Relaxed structures: CdCl2

The amount of In in a sheet of CdCl2 was varied, by putting it in place of one Cd atom in cells of 36, 21 and 12 atoms. In each cell the atoms and the in-plane lattice relaxed.

In substituting for Cd in a sheet of CdCl2, 8.33% In, spin-polarized, relaxed in PBEsol (VASP):
36
Lattice="11.4974 -6.638 0 0 13.276 0 0 0 15.89" pbc="T T F"
Cl 9.486 -5.477 6.475
Cl 3.833 -2.213 6.514
Cl 7.653 -2.203 6.511
Cl 5.763 1.112 6.511
Cl 9.579 1.092 6.511
Cl 2.011 1.161 6.475
Cl 0 4.426 6.514
Cl 3.844 4.435 6.511
Cl 7.664 4.425 6.514
Cl 1.919 7.73 6.511
Cl 5.735 7.75 6.511
Cl 0 10.954 6.475
Cd 5.749 -3.319 7.945
Cd 9.567 -3.294 7.945
In 0 0 7.945
Cd 3.861 0 7.945
Cd 7.665 0 7.945
Cd 1.931 3.344 7.945
Cd 5.749 3.319 7.945
Cd 9.567 3.294 7.945
Cd 0 6.638 7.945
Cd 3.832 6.638 7.945
Cd 7.636 6.638 7.945
Cd 1.931 9.932 7.945
Cl 7.664 -4.425 9.376
Cl 2.011 -1.161 9.416
Cl 5.763 -1.112 9.379
Cl 9.579 -1.092 9.379
Cl 3.833 2.213 9.376
Cl 7.653 2.203 9.379
Cl 0 2.322 9.416
Cl 1.919 5.546 9.379
Cl 5.735 5.526 9.379
Cl 9.486 5.477 9.416
Cl 0 8.85 9.376
Cl 3.844 8.841 9.379

In substituting for Cd in a sheet of CdCl2, 14.3% In, spin-polarized, relaxed in PBEsol (VASP):
21
Lattice="1.923 9.9921 0 -9.6149 -3.3307 0 0 0 15.89" pbc="T T F"
Cl -7.598 -2.162 6.477
Cl -5.769 1.11 6.518
Cl -2.02 1.162 6.477
Cl -7.688 4.331 6.477
Cl -0.009 4.426 6.513
Cl -3.855 4.456 6.513
Cl -1.906 7.772 6.513
Cd -7.689 0.023 7.948
Cd -3.867 -0.009 7.948
In 0 0 7.945
Cd -5.75 3.317 7.948
Cd -1.942 3.344 7.942
Cd -0.002 6.638 7.942
Cd -3.825 6.671 7.942
Cl -5.786 -1.11 9.377
Cl -7.683 2.236 9.377
Cl -3.837 2.205 9.377
Cl -0.004 2.331 9.413
Cl -5.671 5.499 9.413
Cl -1.923 5.551 9.372
Cl -0.093 8.823 9.413

In substituting for Cd in a sheet of CdCl2, 25% In, spin-polarized, relaxed in PBEsol (VASP):
12
Lattice="7.7294 0 0 -3.8647 6.6939 0 0 0 15.89" pbc="T T F"
Cl 2.015 1.163 6.482
Cl 5.714 1.163 6.482
Cl 3.865 4.367 6.482
Cl 0 4.463 6.52
In 0 0 7.945
Cd 3.865 0 7.945
Cd -1.932 3.347 7.945
Cd 1.932 3.347 7.945
Cl 3.865 2.231 9.37
Cl 0 2.327 9.408
Cl -1.849 5.53 9.408
Cl 1.849 5.53 9.408
